Relaxed structures: NaLi2Sb

In NaLi2Sb, every Na atom was replaced by K or Tl. Each began in the structure of NaLi2Sb, and the atoms and the lattice relaxed within its symmetry.

NaLi2Sb (Fm-3m), relaxed in r2SCAN (VASP):
{"group": "Fm-3m", "cell": {"a": 6.802}, "sites": [["Li", "8c", 0.25, 0.25, 0.25], ["Na", "4b", 0, 0, 0.5], ["Sb", "4a", 0, 0, 0]]}

NaLi2Sb (Fm-3m), relaxed in r2SCAN+D3(BJ) (GPAW):
{"group": "Fm-3m", "cell": {"a": 6.733}, "sites": [["Li", "8c", 0.25, 0.25, 0.25], ["Na", "4b", 0, 0, 0.5], ["Sb", "4a", 0, 0, 0]]}

KLi2Sb (Fm-3m), relaxed in LDA (ABINIT):
{"group": "Fm-3m", "cell": {"a": 6.994}, "sites": [["K", "4b", 0, 0, 0.5], ["Li", "8c", 0.25, 0.25, 0.25], ["Sb", "4a", 0, 0, 0]]}

KLi2Sb (Fm-3m), relaxed in r2SCAN+D3(BJ) (GPAW):
{"group": "Fm-3m", "cell": {"a": 7.11}, "sites": [["K", "4b", 0, 0, 0.5], ["Li", "8c", 0.25, 0.25, 0.25], ["Sb", "4a", 0, 0, 0]]}
